Relaxed structures: Al2Cu

Films of Al2Cu with (101) faces were cut to different thicknesses. Each has the bulk's composition, and bare surfaces. The in-plane lattice was held at the bulk's, and all atoms relaxed.

The (101) surface of Al2Cu (I4/mcm), 3.8 Å film, relaxed in PBE (GPAW):
6
Lattice="4.9364 -0.0003 0 -1.2123 4.7852 0 0 0 15.593" pbc="T T F"
Al 2.394 3.714 6.64
Cu 3.174 1.356 6.794
Al 0.667 0.789 7.226
Al -0.578 2.985 8.367
Cu 1.851 2.417 8.799
Al 2.631 0.059 8.953

The (101) surface of Al2Cu (I4/mcm), 5.7 Å film, relaxed in PBE (GPAW):
9
Lattice="4.9364 -0.0003 0 -1.2123 4.7852 0 0 0 17.494" pbc="T T F"
Al 2.201 3.659 6.612
Cu 3.143 1.286 6.806
Al 0.689 0.648 7.197
Al -0.549 2.925 8.321
Cu 1.868 2.309 8.747
Al 3.058 0.117 9.173
Al 0.547 0.759 10.297
Cu 0.563 3.294 10.688
Al 3.095 2.963 10.882

The (101) surface of Al2Cu (I4/mcm), 7.6 Å film, relaxed in PBE (GPAW):
12
Lattice="4.9364 -0.0003 0 -1.2123 4.7852 0 0 0 19.395" pbc="T T F"
Al 2.275 3.716 6.555
Cu 3.183 1.35 6.814
Al 0.704 0.709 7.219
Al -0.526 3.024 8.367
Cu 1.935 2.356 8.74
Al 3.179 0.129 9.12
Al 0.634 0.745 10.275
Cu 0.665 3.304 10.655
Al 3.126 2.636 11.028
Al 3.108 0.165 12.176
Cu -0.582 4.309 12.581
Al 0.325 1.944 12.84

The (101) surface of Al2Cu (I4/mcm), 9.5 Å film, relaxed in PBE (GPAW):
15
Lattice="4.9364 -0.0003 0 -1.2123 4.7852 0 0 0 21.296" pbc="T T F"
Al 2.367 3.637 6.531
Cu 3.171 1.283 6.82
Al 0.707 0.661 7.227
Al -0.537 2.965 8.367
Cu 1.911 2.305 8.754
Al 3.151 0.072 9.089
Al 0.595 0.7 10.299
Cu 0.657 3.253 10.648
Al 3.133 2.566 10.997
Al 3.109 0.104 12.207
Cu -0.571 4.236 12.542
Al 0.671 2.025 12.929
Al 3.068 2.665 14.069
Cu 4.278 0.422 14.476
Al 1.821 0.22 14.765
